Crystal record: Hg3ZnSTe3 (Amm2)

This crystal was derived from Cd3ZnSTe3 (Amm2; itself made from CdTe by substitution) by replacing Cd by Hg.

We optimised the atoms and lattice with plane-wave r2SCAN in our DFT code, keeping the symmetry. For comparison we relaxed it with the hybrid HSE06 (our DFT code), PBEsol (our DFT code) and PBEsol+U (VASP; U = 7.5 eV on Zn d).

Computing times, on virtual CPUs of a shared AMD EPYC server
Method | k-points | One run
r2SCAN (our DFT code) | 6×4×4 | 71 s on 1 CPU
PBEsol (our DFT code) | 6×4×4 | 38 s on 1 CPU
PBEsol+U (VASP) | 6×4×4 | not given
TASK (VASP) | 6×4×4 | not given
r2SCAN+SOC (our DFT code) | 6×4×4 | 2.3 min on 4 CPUs
HISS (our DFT code) | 4×2×2 | 96 s on 1 CPU
HSE06 (our DFT code) | 4×2×2 | 86 s on 1 CPU
One run is the wall time to compute the 8-atom cell from scratch, at fixed geometry with those k-points, plus any analysis of its bands, orbitals and charges, which differs between methods. Semilocal runs correct the energies, forces and stresses of HISS (our DFT code) and HSE06 (our DFT code) for a coarse k-mesh, and a single run's time leaves them out.

Spin-orbit coupling is left out of the properties listed below, though the crystal holds Hg and Te. The formation energy's elemental references include the S8 molecule. The HSE06 k-mesh is coarse, which can put its gap about 0.1 eV off.

{"space_group": "Amm2 (No. 38)", "abc_angstrom": [4.409, 8.97, 12.622], "angles": [90, 90, 90], "sites": [["S", "2b", 0.5, 0, 0.1139], ["Zn", "2a", 0, 0, 0.016], ["Hg", "2a", 0, 0, 0.4944], ["Hg", "4e", 0.5, 0.2306, 0.2419], ["Te", "4d", 0, 0.2644, 0.3819], ["Te", "2b", 0.5, 0, 0.628]]}

Zn has 2 S at 2.53 and 2 Te at 2.71 Å.

At 0 K, r2SCAN finds a vibration that is very soft or unstable.

Method | Band gap (eV) | Formation energy (eV/atom) | Volume per atom (Å³)
r2SCAN | 0.00 | −0.255 | 31.20
HSE06 | 0.16 | −0.317 | 31.26
PBEsol | 0.00 | −0.184 | 30.38
PBEsol+U | 0.00 | n/a | 30.25

It has no band gap in r2SCAN. The hybrid HISS in our DFT code disagrees on the band gap, giving 0.41 eV.